Relaxed structures: AlB2N2P

Biaxial strain was applied to AlB2N2P in the (001) plane. Positive strain is tensile. Indices refer to the conventional cell of the ordered crystal (Cm). The atoms and the rest of the lattice relaxed, so that the only stress is the imposed one.

AlB2N2P (Cm), relaxed in r2SCAN+D3(BJ) (VASP):
{"group": "Cm", "cell": {"a": 12.956, "b": 2.948, "c": 8.715, "beta": 125.9}, "sites": [["Al", "2a", 0.2115, 0.5, 0.4803], ["Al", "2a", 0.4163, 0, 0.1288], ["B", "2a", 0.076, 0, 0.103], ["B", "2a", 0.123, 0.5, 0.8306], ["B", "2a", 0.3847, 0, 0.8058], ["B", "2a", 0.4831, 0.5, 0.4365], ["N", "2a", 0.0957, 0.5, 0.2113], ["N", "2a", 0.303, 0, 0.6104], ["N", "2a", 0.4105, 0.5, 0.2429], ["N", "2a", 0.4302, 0.5, 0.9246], ["P", "2a", 0.066, 0.5, 0.5828], ["P", "2a", 0.1668, 0, 0.9763]]}

AlB2N2P (Cm), relaxed in PBE+D3(BJ) (VASP):
{"group": "Cm", "cell": {"a": 12.828, "b": 2.953, "c": 8.714, "beta": 125.54}, "sites": [["Al", "2a", 0.2118, 0.5, 0.4795], ["Al", "2a", 0.4138, 0, 0.1279], ["B", "2a", 0.0764, 0, 0.1031], ["B", "2a", 0.1235, 0.5, 0.8303], ["B", "2a", 0.3865, 0, 0.8068], ["B", "2a", 0.4817, 0.5, 0.4373], ["N", "2a", 0.0959, 0.5, 0.2104], ["N", "2a", 0.3044, 0, 0.6113], ["N", "2a", 0.4078, 0.5, 0.2437], ["N", "2a", 0.4313, 0.5, 0.924], ["P", "2a", 0.0655, 0.5, 0.5827], ["P", "2a", 0.1681, 0, 0.9764]]}

AlB2N2P (Cm), -1% biaxial strain in the (001) plane, relaxed in r2SCAN+D3(BJ) (VASP):
{"group": "Cm", "cell": {"a": 12.826, "b": 2.919, "c": 8.718, "beta": 125.62}, "sites": [["Al", "2a", 0.2124, 0.5, 0.4816], ["Al", "2a", 0.4156, 0, 0.1267], ["B", "2a", 0.0783, 0, 0.1053], ["B", "2a", 0.1214, 0.5, 0.8276], ["B", "2a", 0.3855, 0, 0.8081], ["B", "2a", 0.4804, 0.5, 0.4341], ["N", "2a", 0.098, 0.5, 0.2132], ["N", "2a", 0.3051, 0, 0.6134], ["N", "2a", 0.4084, 0.5, 0.2414], ["N", "2a", 0.4306, 0.5, 0.927], ["P", "2a", 0.0642, 0.5, 0.5807], ["P", "2a", 0.1668, 0, 0.9744]]}

AlB2N2P (Cm), -1% biaxial strain in the (001) plane, relaxed in PBE+D3(BJ) (VASP):
{"group": "Cm", "cell": {"a": 12.699, "b": 2.923, "c": 8.716, "beta": 125.27}, "sites": [["Al", "2a", 0.2132, 0.5, 0.4812], ["Al", "2a", 0.4132, 0, 0.1249], ["B", "2a", 0.079, 0, 0.1058], ["B", "2a", 0.1205, 0.5, 0.8269], ["B", "2a", 0.3882, 0, 0.8095], ["B", "2a", 0.4779, 0.5, 0.434], ["N", "2a", 0.0984, 0.5, 0.2127], ["N", "2a", 0.3069, 0, 0.6146], ["N", "2a", 0.4053, 0.5, 0.2418], ["N", "2a", 0.432, 0.5, 0.9271], ["P", "2a", 0.0641, 0.5, 0.5808], ["P", "2a", 0.1678, 0, 0.9743]]}

AlB2N2P (Cm), -0.5% biaxial strain in the (001) plane, relaxed in r2SCAN+D3(BJ) (VASP):
{"group": "Cm", "cell": {"a": 12.89, "b": 2.934, "c": 8.716, "beta": 125.76}, "sites": [["Al", "2a", 0.2119, 0.5, 0.4809], ["Al", "2a", 0.4159, 0, 0.1278], ["B", "2a", 0.0771, 0, 0.1041], ["B", "2a", 0.1223, 0.5, 0.8291], ["B", "2a", 0.3851, 0, 0.8069], ["B", "2a", 0.4817, 0.5, 0.4354], ["N", "2a", 0.0968, 0.5, 0.2122], ["N", "2a", 0.304, 0, 0.6119], ["N", "2a", 0.4094, 0.5, 0.2422], ["N", "2a", 0.4304, 0.5, 0.9258], ["P", "2a", 0.0651, 0.5, 0.5817], ["P", "2a", 0.1669, 0, 0.9753]]}

AlB2N2P (Cm), -0.5% biaxial strain in the (001) plane, relaxed in PBE+D3(BJ) (VASP):
{"group": "Cm", "cell": {"a": 12.763, "b": 2.938, "c": 8.717, "beta": 125.41}, "sites": [["Al", "2a", 0.2123, 0.5, 0.4801], ["Al", "2a", 0.4137, 0, 0.127], ["B", "2a", 0.0776, 0, 0.1043], ["B", "2a", 0.1223, 0.5, 0.8286], ["B", "2a", 0.3871, 0, 0.808], ["B", "2a", 0.4802, 0.5, 0.4359], ["N", "2a", 0.0972, 0.5, 0.2114], ["N", "2a", 0.3054, 0, 0.6129], ["N", "2a", 0.4067, 0.5, 0.2428], ["N", "2a", 0.4317, 0.5, 0.9253], ["P", "2a", 0.0645, 0.5, 0.5816], ["P", "2a", 0.168, 0, 0.9753]]}

AlB2N2P (Cm), +0.5% biaxial strain in the (001) plane, relaxed in r2SCAN+D3(BJ) (VASP):
{"group": "Cm", "cell": {"a": 13.02, "b": 2.963, "c": 8.713, "beta": 126.05}, "sites": [["Al", "2a", 0.2111, 0.5, 0.4797], ["Al", "2a", 0.4167, 0, 0.1298], ["B", "2a", 0.0749, 0, 0.102], ["B", "2a", 0.1236, 0.5, 0.8321], ["B", "2a", 0.3843, 0, 0.8047], ["B", "2a", 0.4843, 0.5, 0.4376], ["N", "2a", 0.0946, 0.5, 0.2105], ["N", "2a", 0.302, 0, 0.6089], ["N", "2a", 0.4115, 0.5, 0.2435], ["N", "2a", 0.4301, 0.5, 0.9235], ["P", "2a", 0.0668, 0.5, 0.5838], ["P", "2a", 0.1667, 0, 0.9773]]}

AlB2N2P (Cm), +0.5% biaxial strain in the (001) plane, relaxed in PBE+D3(BJ) (VASP):
{"group": "Cm", "cell": {"a": 12.892, "b": 2.968, "c": 8.714, "beta": 125.7}, "sites": [["Al", "2a", 0.0859, 0.5, 0.8713], ["Al", "2a", 0.2886, 0, 0.521], ["B", "2a", 0.017, 0, 0.5617], ["B", "2a", 0.1139, 0.5, 0.1942], ["B", "2a", 0.3758, 0, 0.1683], ["B", "2a", 0.4246, 0.5, 0.8979], ["N", "2a", 0.0688, 0, 0.0771], ["N", "2a", 0.0911, 0, 0.7557], ["N", "2a", 0.1967, 0.5, 0.3901], ["N", "2a", 0.4051, 0, 0.7905], ["P", "2a", 0.332, 0.5, 0.0226], ["P", "2a", 0.4338, 0, 0.4163]]}

AlB2N2P (Cm), +1% biaxial strain in the (001) plane, relaxed in r2SCAN+D3(BJ) (VASP):
{"group": "Cm", "cell": {"a": 13.085, "b": 2.978, "c": 8.712, "beta": 126.2}, "sites": [["Al", "2a", 0.2107, 0.5, 0.4793], ["Al", "2a", 0.4172, 0, 0.1307], ["B", "2a", 0.074, 0, 0.101], ["B", "2a", 0.1241, 0.5, 0.8335], ["B", "2a", 0.384, 0, 0.8037], ["B", "2a", 0.4855, 0.5, 0.4386], ["N", "2a", 0.0937, 0.5, 0.2097], ["N", "2a", 0.301, 0, 0.6076], ["N", "2a", 0.4125, 0.5, 0.244], ["N", "2a", 0.4299, 0.5, 0.9224], ["P", "2a", 0.0675, 0.5, 0.5847], ["P", "2a", 0.1666, 0, 0.9782]]}

AlB2N2P (Cm), +1% biaxial strain in the (001) plane, relaxed in PBE+D3(BJ) (VASP):
{"group": "Cm", "cell": {"a": 12.956, "b": 2.982, "c": 8.712, "beta": 125.85}, "sites": [["Al", "2a", 0.2109, 0.5, 0.4786], ["Al", "2a", 0.4144, 0, 0.1294], ["B", "2a", 0.0744, 0, 0.1012], ["B", "2a", 0.1248, 0.5, 0.8331], ["B", "2a", 0.3857, 0, 0.8048], ["B", "2a", 0.4843, 0.5, 0.4393], ["N", "2a", 0.0939, 0.5, 0.2087], ["N", "2a", 0.3023, 0, 0.6086], ["N", "2a", 0.41, 0.5, 0.2447], ["N", "2a", 0.431, 0.5, 0.9219], ["P", "2a", 0.0669, 0.5, 0.5846], ["P", "2a", 0.168, 0, 0.9783]]}

AlB2N2P (Cm), +1% biaxial strain in the (001) plane, other dimensions held, relaxed in r2SCAN+D3(BJ) (VASP):
{"group": "Cm", "cell": {"a": 13.085, "b": 2.978, "c": 8.745, "beta": 126.17}, "sites": [["Al", "2a", 0.2106, 0.5, 0.4795], ["Al", "2a", 0.4176, 0, 0.1311], ["B", "2a", 0.0742, 0, 0.1009], ["B", "2a", 0.1237, 0.5, 0.8325], ["B", "2a", 0.3838, 0, 0.8042], ["B", "2a", 0.4853, 0.5, 0.4381], ["N", "2a", 0.0943, 0.5, 0.2099], ["N", "2a", 0.3007, 0, 0.6086], ["N", "2a", 0.4132, 0.5, 0.2443], ["N", "2a", 0.4301, 0.5, 0.9228], ["P", "2a", 0.0667, 0.5, 0.5843], ["P", "2a", 0.1665, 0, 0.9772]]}

AlB2N2P (Cm), +1% biaxial strain in the (001) plane, other dimensions held, relaxed in PBE+D3(BJ) (VASP):
{"group": "Cm", "cell": {"a": 12.956, "b": 2.982, "c": 8.744, "beta": 125.81}, "sites": [["Al", "2a", 0.2108, 0.5, 0.479], ["Al", "2a", 0.4149, 0, 0.1297], ["B", "2a", 0.0748, 0, 0.1011], ["B", "2a", 0.1244, 0.5, 0.8322], ["B", "2a", 0.3855, 0, 0.8053], ["B", "2a", 0.4841, 0.5, 0.4387], ["N", "2a", 0.0946, 0.5, 0.2089], ["N", "2a", 0.3019, 0, 0.6098], ["N", "2a", 0.4107, 0.5, 0.2449], ["N", "2a", 0.4312, 0.5, 0.9223], ["P", "2a", 0.0659, 0.5, 0.5841], ["P", "2a", 0.1679, 0, 0.9773]]}
